Relaxed structures: SnSiO4

One point defect at a time was put into SnSiO4: O vacancy (3-fold site); O interstitial; Li interstitial. The perfect cell has 24 atoms. Its lattice was held, and the atoms relaxed.

A neutral O interstitial in SnSiO4 (Cmmm), 24-atom cell, relaxed in PBEsol (VASP):
25
Lattice="-4.3807 -4.4934 0 -4.609 4.4934 0 4.4949 0 -5.9128" pbc="T T T"
O -1.433 -2.946 -5.903
O -3.075 -1.379 -5.895
Si -2.355 2.356 -4.651
O -1.205 3.724 -4.568
Si -2.236 -2.235 -4.452
O -0.995 -0.964 -4.453
O 1.033 0.901 -4.51
O -3.554 1.056 -4.492
O -1.125 1.65 -3.617
O -1.416 -3.001 -3.016
O -3.047 -1.412 -3.016
Sn 0.112 -0.109 -3.016
Sn -4.532 0.036 -3.016
O -3.058 2.981 -3.016
O -1.677 1.083 -2.414
O -3.442 -3.475 -1.578
Si -2.203 -2.202 -1.58
O -0.875 -1.055 -1.521
O -5.527 -0.967 -1.539
O -3.753 1.11 -1.463
Si -2.415 2.294 -1.38
Sn -4.436 -4.362 -0.083
O -3.08 -1.385 -0.136
O -6.081 1.507 -0.128
Sn -4.628 0.052 -0.035
